Relaxed structures: Si3As4

Biaxial strain was applied to Si3As4 in the (0001) plane. Positive strain is tensile. The atoms and the rest of the lattice relaxed, so that the only stress is the imposed one.

Si3As4 (P31c), -1.2% biaxial strain in the (0001) plane, relaxed in PBEsol:
{"group": "P31c", "cell": {"a": 9.92, "c": 7.329}, "sites": [["As", "2a", 0, 0, 0.399], ["As", "2b", "1/3", "2/3", 0.4382], ["As", "6c", 0.0033, 0.6718, 0.0685], ["As", "6c", 0.0809, 0.3882, 0.7322], ["Si", "6c", 0.0658, 0.2533, 0.0076], ["Si", "6c", 0.0805, 0.5731, 0.3139]]}

Si3As4 (P31c), -2.4% biaxial strain in the (0001) plane, relaxed in PBEsol:
{"group": "P31c", "cell": {"a": 9.799, "c": 7.378}, "sites": [["As", "2a", 0, 0, 0.1065], ["As", "2b", "1/3", "2/3", 0.0612], ["As", "6c", 0.0059, 0.6754, 0.432], ["As", "6c", 0.0854, 0.3923, 0.7657], ["Si", "6c", 0.0602, 0.2523, 0.4927], ["Si", "6c", 0.0793, 0.5748, 0.1857]]}

Si3As4 (P31c), -3.6% biaxial strain in the (0001) plane, relaxed in PBEsol:
{"group": "P31c", "cell": {"a": 9.679, "c": 7.427}, "sites": [["As", "2a", 0, 0, 0.1129], ["As", "2b", "1/3", "2/3", 0.0606], ["As", "6c", 0.0088, 0.6798, 0.4323], ["As", "6c", 0.0902, 0.3968, 0.7634], ["Si", "6c", 0.0536, 0.2507, 0.4933], ["Si", "6c", 0.078, 0.5769, 0.1852]]}

Si3As4 (P31c), -3.6% biaxial strain in the (0001) plane, other dimensions held, relaxed in PBEsol:
{"group": "P31c", "cell": {"a": 9.679, "c": 7.278}, "sites": [["As", "2a", 0, 0, 0.1248], ["As", "2b", "1/3", "2/3", 0.0555], ["As", "6c", 0.0075, 0.6845, 0.4287], ["As", "6c", 0.0898, 0.4, 0.7654], ["Si", "6c", 0.0507, 0.2481, 0.496], ["Si", "6c", 0.0788, 0.5799, 0.1818]]}
